Relaxed structures: MgAu2TiGe2

Films of MgAu2TiGe2 with (11-20) faces were cut to different thicknesses. Each has the bulk's composition, and bare surfaces. Indices refer to the conventional cell of the ordered crystal (R3m). On the cubic axes of the simpler crystal in which Mg and Ti aren't told apart, (11-20) is of the type {110}. The in-plane lattice was held at the bulk's, and all atoms relaxed.

The (11-20) surface of MgAu2TiGe2 (R3m), 4.3 Å film, relaxed in PBEsol (GPAW):
12
Lattice="7.5123 -0.0005 0 -2.4527 7.0194 0 0 0 15.1435" pbc="T T F"
Au -0.691 5.919 6.019
Ge 3.789 0.328 6.231
Ge 5.971 3.56 6.168
Mg 0.926 1.464 6.635
Au 3.336 2.783 6.751
Ti 4.339 5.247 7.383
Ti 5.565 1.737 7.76
Au 2.11 6.293 8.392
Mg -0.301 4.974 8.509
Ge 2.563 3.838 8.912
Ge 7.197 0.05 8.975
Au 0.536 2.41 9.125

The (11-20) surface of MgAu2TiGe2 (R3m), 6.4 Å film, relaxed in PBEsol (GPAW):
18
Lattice="7.5123 -0.0005 0 -2.4527 7.0194 0 0 0 17.2871" pbc="T T F"
Au -0.804 5.802 6.009
Ge 3.794 0.026 6.298
Ge 6.219 3.329 6.312
Mg 0.996 1.481 6.401
Au 3.558 2.505 6.479
Ti 4.38 5.07 7.277
Ge 7.272 0.211 8.644
Ti 4.965 2.673 8.644
Au 0.115 2.785 8.644
Ge 2.412 3.798 8.644
Mg -0.309 5.475 8.644
Au 2.271 6.537 8.644
Ti 4.38 5.07 10.01
Au 3.558 2.505 10.808
Mg 0.996 1.481 10.886
Ge 3.794 0.026 10.989
Ge 6.219 3.329 10.975
Au -0.804 5.802 11.278

The (11-20) surface of MgAu2TiGe2 (R3m), 8.6 Å film, relaxed in PBEsol (GPAW):
24
Lattice="7.5123 -0.0005 0 -2.4527 7.0194 0 0 0 19.4306" pbc="T T F"
Mg 1.189 1.879 6.329
Ge 6.209 3.59 6.342
Au -0.967 6.181 6.444
Ge 1.587 6.956 6.403
Au 3.814 2.649 6.473
Ti 3.87 5.337 6.691
Ti 4.96 1.667 8.547
Ge 2.435 3.479 8.54
Au -0.11 2.602 8.579
Ge 4.988 6.963 8.551
Mg -0.027 5.244 8.704
Au 2.488 6.096 8.797
Au 3.714 2.586 10.634
Mg 1.199 1.735 10.727
Ge 6.215 3.453 10.88
Ti 3.734 5.176 10.884
Au -1.337 6.112 10.851
Ge 1.208 6.988 10.891
Ti 5.097 1.828 12.739
Au 0.259 2.672 12.986
Ge 2.813 3.446 13.028
Au 2.587 6.158 12.958
Ge 7.435 0.08 13.089
Mg -0.037 5.388 13.101
